Computed properties of Li2CaPbBr6 (R3)

Li2CaPbBr6 was derived from Na2CaPbBr6 (R3) by replacing Na by Li.

Method
Our DFT code relaxed the cell in HSE06, with our DFT code's soft PAW datasets, plane waves to 420 eV, Gaussian smearing of 0.02 eV. A copy was also relaxed with r2SCAN (our DFT code) and the hybrid LC-ωPBE+SOC (our DFT code).

Computing times, on virtual CPUs of a shared AMD EPYC server
Method | k-points | One run
HSE06 (our DFT code) | 5×5×5 | 55 s on 4 CPUs
r2SCAN (our DFT code) | 5×5×5 | 69 s on 1 CPU
SCAN (VASP) | 5×5×5 | not given
TASK (GPAW) | 5×5×5 | not given
LC-ωPBE+SOC (our DFT code) | 2×2×2 | 1.9 min on 2 CPUs
One run is the wall time to compute the 10-atom cell from scratch, at fixed geometry with those k-points, plus any analysis of its bands, orbitals and charges, which differs between methods. Semilocal runs correct the energies, forces and stresses of LC-ωPBE+SOC (our DFT code) for a coarse k-mesh, and a single run's time leaves them out.

The formation energy's elemental references include the Br2 molecule. LC-ωPBE is a long-range-corrected hybrid that was made for molecules, and leaves out a solid's screening. LC-ωPBE typically makes a semiconductor's gap 4.5 eV too wide.

Properties
Property | HSE06 | r2SCAN | LC-ωPBE+SOC
Band gap (eV) | 4.62 | 4.08 | 8.70
Formation energy (eV/atom) | −1.666 | −1.801 | n/a
Volume per atom (Å³) | 29.26 | 28.96 | 28.47
Bulk modulus (GPa) | n/a | n/a | 22
Harmonic-mean electron mass (m_e) | n/a | 1.057 | n/a
Harmonic-mean hole mass (m_e) | n/a | 1.76 | n/a

In HSE06 the gap is indirect. TASK in the program GPAW disagrees on the harmonic-mean electron mass, giving 2.006 m_e.

Stability
At 0 K, HSE06 finds no imaginary vibration at the zone centre.

Structure
The crystal is trigonal (R3). Its primitive cell in JSON:
{"lattice_angstrom": [[3.6048, 2.0812, 6.5006], [-3.6048, 2.0812, 6.5006], [0.0, -4.1625, 6.5006]], "species": ["Li", "Li", "Ca", "Br", "Br", "Br", "Br", "Br", "Br", "Pb"], "fractional": [[0.0015, 0.0015, 0.0015], [0.4994, 0.4994, 0.4994], [0.303, 0.303, 0.303], [0.1229, 0.7251, 0.3585], [0.7251, 0.3585, 0.1229], [0.3585, 0.1229, 0.7251], [0.603, 0.8775, 0.2317], [0.8775, 0.2317, 0.603], [0.2317, 0.603, 0.8775], [0.8012, 0.8012, 0.8012]]}